Relaxed structures: Cu5CoSn2

In Cu5CoSn2 at 2.5 GPa, every Cu atom was replaced by Pd, Ag or Au. Each began in the structure of Cu5CoSn2, and the atoms and the lattice relaxed at 2.5 GPa within its symmetry.

Pd5CoSn2 (Pmm2), at 2.5 GPa, spin-polarized, relaxed in PBE:
{"group": "Pmm2", "cell": {"a": 4.603, "b": 5.714, "c": 4.797}, "sites": [["Co", "1c", 0.5, 0, 0.3084], ["Pd", "1b", 0, 0.5, 0.6856], ["Pd", "2g", 0, 0.2427, 0.1855], ["Pd", "2h", 0.5, 0.2429, 0.8189], ["Sn", "1a", 0, 0, 0.6801], ["Sn", "1d", 0.5, 0.5, 0.3171]]}

Ag5CoSn2 (Pmm2), at 2.5 GPa, spin-polarized, relaxed in PBE:
{"group": "Pmm2", "cell": {"a": 4.674, "b": 5.765, "c": 5.297}, "sites": [["Ag", "1b", 0, 0.5, 0.6721], ["Ag", "2g", 0, 0.2449, 0.1528], ["Ag", "2h", 0.5, 0.2425, 0.8477], ["Co", "1c", 0.5, 0, 0.3675], ["Sn", "1a", 0, 0, 0.6263], ["Sn", "1d", 0.5, 0.5, 0.3332]]}

Au5CoSn2 (Pmm2), at 2.5 GPa, spin-polarized, relaxed in PBE:
{"group": "Pmm2", "cell": {"a": 4.496, "b": 5.938, "c": 5.513}, "sites": [["Au", "1b", 0, 0.5, 0.7022], ["Au", "2g", 0, 0.2422, 0.1703], ["Au", "2h", 0.5, 0.2374, 0.842], ["Co", "1c", 0.5, 0, 0.3034], ["Sn", "1a", 0, 0, 0.6204], ["Sn", "1d", 0.5, 0.5, 0.3495]]}
